Relaxed structures: Cs2GeCl5Br

In Cs2GeCl5Br, every Ge atom was replaced by Si, Sn or Pb. Each began in the structure of Cs2GeCl5Br, and the atoms and the lattice relaxed within its symmetry.

Cs2GeCl5Br (I4mm), relaxed in r2SCAN (VASP):
{"group": "I4mm", "cell": {"a": 7.42, "c": 10.266}, "sites": [["Br", "2a", 0, 0, 0.5081], ["Cl", "2a", 0, 0, 0.9758], ["Cl", "8c", 0.221, 0.221, 0.7506], ["Cs", "4b", 0, 0.5, 0.0001], ["Ge", "2a", 0, 0, 0.7513]]}

Cs2GeCl5Br (I4mm), relaxed in PBEsol (GPAW):
{"group": "I4mm", "cell": {"a": 7.323, "c": 10.127}, "sites": [["Br", "2a", 0, 0, 0.5056], ["Cl", "2a", 0, 0, 0.9786], ["Cl", "8c", 0.2238, 0.2238, 0.7506], ["Cs", "4b", 0, 0.5, 0.0001], ["Ge", "2a", 0, 0, 0.7512]]}

Cs2GeCl5Br (I4mm), relaxed in mBEEF (VASP):
{"group": "I4mm", "cell": {"a": 7.62, "c": 10.324}, "sites": [["Br", "2a", 0, 0, 0.5092], ["Cl", "2a", 0, 0, 0.9744], ["Cl", "8c", 0.2158, 0.2158, 0.7505], ["Cs", "4b", 0, 0.5, 0.0008], ["Ge", "2a", 0, 0, 0.7506]]}

Cs2SiCl5Br (I4mm), relaxed in PBEsol (GPAW):
{"group": "I4mm", "cell": {"a": 7.273, "c": 10.103}, "sites": [["Br", "2a", 0, 0, 0.5114], ["Cl", "2a", 0, 0, 0.972], ["Cl", "8c", 0.2165, 0.2165, 0.7505], ["Cs", "4b", 0, 0.5, 0.4999], ["Si", "2a", 0, 0, 0.7524]]}

Cs2SiCl5Br (I4mm), relaxed in mBEEF (VASP):
{"group": "I4mm", "cell": {"a": 7.505, "c": 10.408}, "sites": [["Br", "2a", 0, 0, 0.5181], ["Cl", "2a", 0, 0, 0.9651], ["Cl", "8c", 0.2093, 0.2093, 0.7504], ["Cs", "4b", 0, 0.5, 0.0002], ["Si", "2a", 0, 0, 0.7525]]}

Cs2SiCl5Br (I4mm), relaxed in HSE06 (VASP):
{"group": "I4mm", "cell": {"a": 7.46, "c": 10.445}, "sites": [["Br", "2a", 0, 0, 0.5195], ["Cl", "2a", 0, 0, 0.9642], ["Cl", "8c", 0.2099, 0.2099, 0.7505], ["Cs", "4b", 0, 0.5, 0.4996], ["Si", "2a", 0, 0, 0.7528]]}

Cs2SnCl5Br (I4mm), relaxed in r2SCAN (VASP):
{"group": "I4mm", "cell": {"a": 7.512, "c": 10.447}, "sites": [["Br", "2a", 0, 0, 0.5004], ["Cl", "2a", 0, 0, 0.9849], ["Cl", "8c", 0.2315, 0.2315, 0.7505], ["Cs", "4b", 0, 0.5, 0.0001], ["Sn", "2a", 0, 0, 0.7505]]}

Cs2SnCl5Br (I4mm), relaxed in PBEsol (GPAW):
{"group": "I4mm", "cell": {"a": 7.409, "c": 10.305}, "sites": [["Br", "2a", 0, 0, 0.4976], ["Cl", "2a", 0, 0, 0.9876], ["Cl", "8c", 0.2342, 0.2342, 0.7505], ["Cs", "4b", 0, 0.5, 0.0003], ["Sn", "2a", 0, 0, 0.7504]]}

Cs2SnCl5Br (I4mm), relaxed in mBEEF (VASP):
{"group": "I4mm", "cell": {"a": 7.637, "c": 10.578}, "sites": [["Br", "2a", 0, 0, 0.504], ["Cl", "2a", 0, 0, 0.9823], ["Cl", "8c", 0.2277, 0.2277, 0.7503], ["Cs", "4b", 0, 0.5, 0.4997], ["Sn", "2a", 0, 0, 0.7511]]}

Cs2SnCl5Br (I4mm), relaxed in HSE06 (VASP):
{"group": "I4mm", "cell": {"a": 7.625, "c": 10.645}, "sites": [["Br", "2a", 0, 0, 0.5057], ["Cl", "2a", 0, 0, 0.9798], ["Cl", "8c", 0.2271, 0.2271, 0.7504], ["Cs", "4b", 0, 0.5, 0], ["Sn", "2a", 0, 0, 0.7506]]}

Cs2PbCl5Br (I4mm), relaxed in PBEsol (GPAW):
{"group": "I4mm", "cell": {"a": 7.474, "c": 10.335}, "sites": [["Br", "2a", 0, 0, 0.4906], ["Cl", "2a", 0, 0, 0.9944], ["Cl", "8c", 0.241, 0.241, 0.7506], ["Cs", "4b", 0, 0.5, 0.0004], ["Pb", "2a", 0, 0, 0.7498]]}

Cs2PbCl5Br (I4mm), relaxed in mBEEF (VASP):
{"group": "I4mm", "cell": {"a": 7.729, "c": 10.63}, "sites": [["Br", "2a", 0, 0, 0.4972], ["Cl", "2a", 0, 0, 0.9884], ["Cl", "8c", 0.2343, 0.2343, 0.7503], ["Cs", "4b", 0, 0.5, 0.0006], ["Pb", "2a", 0, 0, 0.7498]]}

Cs2PbCl5Br (I4mm), relaxed in HSE06 (VASP):
{"group": "I4mm", "cell": {"a": 7.701, "c": 10.674}, "sites": [["Br", "2a", 0, 0, 0.4995], ["Cl", "2a", 0, 0, 0.9862], ["Cl", "8c", 0.2332, 0.2332, 0.7505], ["Cs", "4b", 0, 0.5, 0.0001], ["Pb", "2a", 0, 0, 0.7499]]}

Cs2SnCl5Br (I4mm), held on the lattice of Cs2GeCl5Br, relaxed in r2SCAN (VASP):
{"group": "I4mm", "cell": {"a": 7.421, "c": 10.266}, "sites": [["Br", "2a", 0, 0, 0.4967], ["Cl", "2a", 0, 0, 0.9887], ["Cl", "8c", 0.2341, 0.2341, 0.7504], ["Cs", "4b", 0, 0.5, 0.0003], ["Sn", "2a", 0, 0, 0.7504]]}

Cs2SnCl5Br (I4mm), held on the lattice of Cs2GeCl5Br, relaxed in PBEsol (GPAW):
{"group": "I4mm", "cell": {"a": 7.323, "c": 10.127}, "sites": [["Br", "2a", 0, 0, 0.4939], ["Cl", "2a", 0, 0, 0.9913], ["Cl", "8c", 0.2368, 0.2368, 0.7504], ["Cs", "4b", 0, 0.5, 0.0004], ["Sn", "2a", 0, 0, 0.7503]]}

Cs2SnCl5Br (I4mm), held on the lattice of Cs2GeCl5Br, relaxed in mBEEF (VASP):
{"group": "I4mm", "cell": {"a": 7.623, "c": 10.316}, "sites": [["Br", "2a", 0, 0, 0.4982], ["Cl", "2a", 0, 0, 0.987], ["Cl", "8c", 0.2281, 0.2281, 0.7503], ["Cs", "4b", 0, 0.5, 0.0006], ["Sn", "2a", 0, 0, 0.7503]]}

Cs2SnCl5Br (I4mm), held on the lattice of Cs2GeCl5Br, relaxed in HSE06 (VASP):
{"group": "I4mm", "cell": {"a": 7.523, "c": 10.473}, "sites": [["Br", "2a", 0, 0, 0.5022], ["Cl", "2a", 0, 0, 0.9832], ["Cl", "8c", 0.23, 0.23, 0.7504], ["Cs", "4b", 0, 0.5, 0.0003], ["Sn", "2a", 0, 0, 0.7505]]}
